Relaxed structures: In3Ga4P6As

In In3Ga4P6As, one P atom in 12 (site 3 of 6) was replaced by Si, S or Se. All runs used one cell of 28 atoms, in which the atoms and the lattice relaxed.

In3Ga4P6As (Imm2), relaxed in r2SCAN:
{"group": "Imm2", "cell": {"a": 3.997, "b": 4.004, "c": 39.999}, "sites": [["As", "2b", 0, 0.5, 0.5392], ["Ga", "2a", 0, 0, 0.2833], ["Ga", "2a", 0, 0, 0.4263], ["Ga", "2a", 0, 0, 0.5743], ["Ga", "2a", 0, 0, 0.7174], ["In", "2a", 0, 0, 0.1459], ["In", "2a", 0, 0, 0.8548], ["In", "2a", 0, 0, 0.9979], ["P", "2b", 0, 0.5, 0.1071], ["P", "2b", 0, 0.5, 0.2504], ["P", "2b", 0, 0.5, 0.3936], ["P", "2b", 0, 0.5, 0.6847], ["P", "2b", 0, 0.5, 0.816], ["P", "2b", 0, 0.5, 0.9591]]}

In3Ga4P6As (Imm2), relaxed in PBEsol:
{"group": "Imm2", "cell": {"a": 3.985, "b": 3.992, "c": 39.831}, "sites": [["As", "2b", 0, 0.5, 0.5391], ["Ga", "2a", 0, 0, 0.2834], ["Ga", "2a", 0, 0, 0.4263], ["Ga", "2a", 0, 0, 0.5743], ["Ga", "2a", 0, 0, 0.7174], ["In", "2a", 0, 0, 0.1459], ["In", "2a", 0, 0, 0.8548], ["In", "2a", 0, 0, 0.9978], ["P", "2b", 0, 0.5, 0.1072], ["P", "2b", 0, 0.5, 0.2504], ["P", "2b", 0, 0.5, 0.3936], ["P", "2b", 0, 0.5, 0.6847], ["P", "2b", 0, 0.5, 0.8161], ["P", "2b", 0, 0.5, 0.9591]]}

In3Ga4P6As (Imm2), relaxed in r2SCAN+rVV10:
{"group": "Imm2", "cell": {"a": 3.983, "b": 3.99, "c": 39.875}, "sites": [["As", "2b", 0, 0.5, 0.5392], ["Ga", "2a", 0, 0, 0.2833], ["Ga", "2a", 0, 0, 0.4263], ["Ga", "2a", 0, 0, 0.5743], ["Ga", "2a", 0, 0, 0.7174], ["In", "2a", 0, 0, 0.1459], ["In", "2a", 0, 0, 0.8548], ["In", "2a", 0, 0, 0.9979], ["P", "2b", 0, 0.5, 0.107], ["P", "2b", 0, 0.5, 0.2504], ["P", "2b", 0, 0.5, 0.3937], ["P", "2b", 0, 0.5, 0.6848], ["P", "2b", 0, 0.5, 0.816], ["P", "2b", 0, 0.5, 0.9591]]}

Si substituting for P (site 3 of 6) in In3Ga4P6As (Imm2), 1 in 12, relaxed in r2SCAN:
28
Lattice="3.9941 -4.0017 0 3.994 4.0016 0 -1.997 2.0008 20.1533" pbc="T T T"
In 3.996 0.002 0.088
In 3.992 3.999 0.088
P 3.994 -2.001 1.637
P 3.994 2.001 1.641
Ga 1.998 -1.996 2.955
Ga 1.996 1.996 2.955
P 1.997 0 4.275
P 5.991 0 4.251
In 4.007 0 5.826
In 3.981 4.001 5.826
P 3.994 -2.001 7.388
P 3.994 2.001 7.388
Ga 1.997 -1.996 8.719
Ga 1.997 1.996 8.719
P 1.997 0 10.063
Si 5.991 0 10.063
Ga 0.004 0 11.405
Ga 3.99 0 11.405
P 0 2.001 12.736
P 3.994 2.001 12.735
In 1.997 2.014 14.298
In 5.991 1.988 14.298
P 1.997 0 15.849
P 1.997 4.002 15.873
Ga 0.005 0.001 17.174
Ga 3.989 -0.001 17.174
As 0 2.001 18.583
As 3.994 2.001 18.579

Si substituting for P (site 3 of 6) in In3Ga4P6As (Imm2), 1 in 12, relaxed in PBEsol:
28
Lattice="3.9804 -3.989 0 3.9804 3.989 0 -1.9902 1.9945 20.072" pbc="T T T"
In 3.984 0.003 0.092
In 3.977 3.986 0.092
P 3.98 -1.995 1.633
P 3.98 1.994 1.637
Ga 1.991 -1.989 2.947
Ga 1.989 1.989 2.947
P 5.971 0 4.236
P 1.99 0 4.264
In 3.995 0 5.805
In 3.965 3.989 5.805
P 3.98 -1.995 7.358
P 3.98 1.994 7.359
Ga 1.99 -1.988 8.684
Ga 1.99 1.988 8.684
P 1.99 0 10.021
Si 5.971 0 10.021
Ga 0.006 0 11.358
Ga 3.974 0 11.358
P 0 1.995 12.682
P 3.98 1.994 12.681
In 1.991 2.01 14.237
In 5.97 1.979 14.237
P 1.99 0 15.777
P 1.99 3.989 15.805
Ga 0.006 0.001 17.101
Ga 3.974 -0.001 17.101
As 0 1.995 18.51
As 3.98 1.994 18.505

Si substituting for P (site 3 of 6) in In3Ga4P6As (Imm2), 1 in 12, relaxed in r2SCAN+rVV10:
28
Lattice="3.9797 -3.9876 0 3.9796 3.9875 0 -1.9898 1.9938 20.0946" pbc="T T T"
In 3.982 0.003 0.088
In 3.977 3.985 0.088
P 3.98 -1.994 1.633
P 3.98 1.994 1.637
Ga 1.991 -1.989 2.946
Ga 1.989 1.989 2.946
P 5.969 0 4.237
P 1.99 0 4.262
In 3.993 0 5.809
In 3.966 3.987 5.809
P 3.98 -1.994 7.367
P 3.98 1.994 7.368
Ga 1.99 -1.988 8.694
Ga 1.99 1.988 8.694
P 1.99 0 10.034
Si 5.969 0 10.033
Ga 0.005 0 11.372
Ga 3.975 0 11.372
P 0 1.994 12.698
P 3.98 1.994 12.697
In 1.99 2.008 14.257
In 5.969 1.98 14.257
P 1.99 0 15.803
P 1.99 3.987 15.829
Ga 0.006 0.001 17.125
Ga 3.974 -0.001 17.125
As 0 1.994 18.529
As 3.98 1.994 18.524

S substituting for P (site 3 of 6) in In3Ga4P6As (Imm2), 1 in 12, relaxed in r2SCAN:
28
Lattice="4.0228 -4.0456 0 4.0226 4.0454 0 -2.0114 2.0228 19.8046" pbc="T T T"
In 4.024 0 0.088
In 4.022 4.045 0.088
P 4.023 -2.023 1.625
P 4.023 2.023 1.626
Ga 2.012 -2.023 2.928
Ga 2.011 2.023 2.928
P 2.011 0 4.229
P 6.034 0 4.227
In 0.001 0 5.765
In 4.021 0 5.765
P 4.023 -2.023 7.317
P 4.023 2.023 7.317
Ga 2.011 -1.962 8.576
Ga 2.011 1.962 8.576
P 2.011 0 9.882
S 6.034 0 9.882
Ga 0.06 0 11.214
Ga 3.963 0 11.214
P 0 2.023 12.452
P 4.023 2.023 12.451
In 2.011 -2.02 14.014
In 2.011 2.02 14.014
P 2.011 0 15.543
P 2.011 4.045 15.54
Ga -0.001 0 16.855
Ga 4.023 -0.001 16.855
As 0 2.023 18.245
As 4.023 2.023 18.243

S substituting for P (site 3 of 6) in In3Ga4P6As (Imm2), 1 in 12, relaxed in PBEsol:
28
Lattice="4.0149 -4.026 0 4.0155 4.0266 0 -2.0075 2.013 19.7369" pbc="T T T"
In 4.017 0.001 0.092
In 4.014 4.026 0.092
P 4.015 -2.013 1.623
P 4.015 2.013 1.625
Ga 2.007 2.014 2.916
Ga 6.023 2.012 2.916
P 2.008 0 4.214
P 6.023 0 4.216
In 0.003 0 5.739
In 4.012 0 5.739
P 4.015 -2.013 7.285
P 4.015 2.013 7.285
Ga 2.008 -1.957 8.534
Ga 2.008 1.957 8.534
P 2.008 0 9.851
S 6.023 0 9.85
Ga 0.055 0 11.176
Ga 3.96 0 11.176
P 0 2.013 12.417
P 4.015 2.013 12.416
In 2.007 -2.009 13.968
In 2.008 2.009 13.968
P 2.008 0 15.492
P 2.008 4.026 15.488
Ga -0.001 0.001 16.797
Ga 4.017 0 16.797
As 0 2.013 18.189
As 4.015 2.013 18.185

S substituting for P (site 3 of 6) in In3Ga4P6As (Imm2), 1 in 12, relaxed in r2SCAN+rVV10:
28
Lattice="4.0099 -4.0323 0 4.0099 4.0323 0 -2.005 2.0162 19.7171" pbc="T T T"
In 4.011 0 0.088
In 4.009 4.032 0.088
P 4.01 -2.016 1.62
P 4.01 2.016 1.621
Ga 2.005 -2.017 2.917
Ga 2.005 2.017 2.917
P 2.005 0 4.211
P 6.015 0 4.211
In 0.002 0 5.744
In 4.008 0 5.744
P 4.01 -2.016 7.288
P 4.01 2.016 7.289
Ga 2.005 -1.958 8.542
Ga 2.005 1.958 8.542
P 2.005 0 9.838
S 6.015 0 9.838
Ga 0.058 0 11.16
Ga 3.952 0 11.16
P 0 2.016 12.393
P 4.01 2.016 12.392
In 2.005 -2.012 13.948
In 2.005 2.012 13.948
P 2.005 0 15.473
P 2.005 4.032 15.469
Ga -0.001 0 16.779
Ga 4.011 0 16.779
As 0 2.016 18.163
As 4.01 2.016 18.161

Se substituting for P (site 3 of 6) in In3Ga4P6As (Imm2), 1 in 12, relaxed in r2SCAN:
28
Lattice="4.0308 -4.0614 0 4.0314 4.062 0 -2.0154 2.0307 19.907" pbc="T T T"
In 4.035 0.003 0.088
In 4.028 4.06 0.088
P 4.031 -2.031 1.619
P 4.031 2.031 1.623
Ga 2.016 -2.025 2.92
Ga 2.015 2.025 2.92
P 2.016 0 4.229
P 6.047 0 4.203
In 4.045 0.001 5.749
In 4.017 4.062 5.749
P 4.031 -2.031 7.3
P 4.031 2.031 7.301
Ga 2.016 -1.915 8.554
Ga 2.015 1.916 8.554
P 2.016 0 9.933
Se 6.047 0 9.933
Ga 0.113 0 11.349
Ga 3.918 0 11.349
P 0 2.031 12.567
P 4.031 2.031 12.566
In 2.016 2.042 14.131
In 6.046 2.02 14.131
P 2.016 0 15.643
P 2.016 4.062 15.662
Ga 0.005 0.001 16.966
Ga 4.026 -0.001 16.966
As 4.031 2.031 18.346
As 0 2.031 18.352

Se substituting for P (site 3 of 6) in In3Ga4P6As (Imm2), 1 in 12, relaxed in PBEsol:
28
Lattice="4.0253 -4.0379 0 4.0262 4.0389 0 -2.0126 2.0189 19.836" pbc="T T T"
In 4.029 0.003 0.092
In 4.023 4.036 0.092
P 4.025 -2.019 1.617
P 4.026 2.02 1.622
Ga 2.014 -2.014 2.909
Ga 2.012 2.014 2.909
P 2.013 0 4.215
P 6.039 0.001 4.192
In 4.038 0.001 5.723
In 4.014 4.038 5.723
P 4.026 -2.019 7.268
P 4.026 2.02 7.269
Ga 2.013 -1.908 8.511
Ga 2.013 1.909 8.511
P 2.013 0 9.9
Se 6.039 0.001 9.899
Ga 0.11 0 11.299
Ga 3.916 0 11.299
P 0 2.019 12.532
P 4.026 2.02 12.531
In 2.014 2.031 14.082
In 6.038 2.008 14.082
P 2.013 0 15.589
P 2.013 4.039 15.61
Ga 0.006 0.002 16.904
Ga 4.02 -0.001 16.904
As 0 2.019 18.293
As 4.026 2.02 18.287

Se substituting for P (site 3 of 6) in In3Ga4P6As (Imm2), 1 in 12, relaxed in r2SCAN+rVV10:
28
Lattice="4.0107 -4.0537 0 4.0115 4.0545 0 -2.0053 2.0268 19.8148" pbc="T T T"
In 4.015 0.003 0.088
In 4.007 4.052 0.088
P 4.011 -2.027 1.61
P 4.011 2.027 1.614
Ga 2.006 -2.021 2.908
Ga 2.005 2.021 2.908
P 2.006 0 4.209
P 6.017 0.001 4.181
In 4.026 0.001 5.727
In 3.996 4.054 5.727
P 4.011 -2.027 7.268
P 4.011 2.027 7.269
Ga 2.006 -1.913 8.522
Ga 2.005 1.914 8.522
P 2.006 0 9.885
Se 6.017 0.001 9.884
Ga 0.111 0 11.301
Ga 3.9 0 11.301
P 0 2.027 12.504
P 4.011 2.027 12.503
In 2.007 2.038 14.064
In 6.016 2.017 14.064
P 2.006 0 15.567
P 2.006 4.054 15.586
Ga 0.005 0.002 16.886
Ga 4.006 -0.001 16.886
As 0 2.027 18.263
As 4.011 2.027 18.256
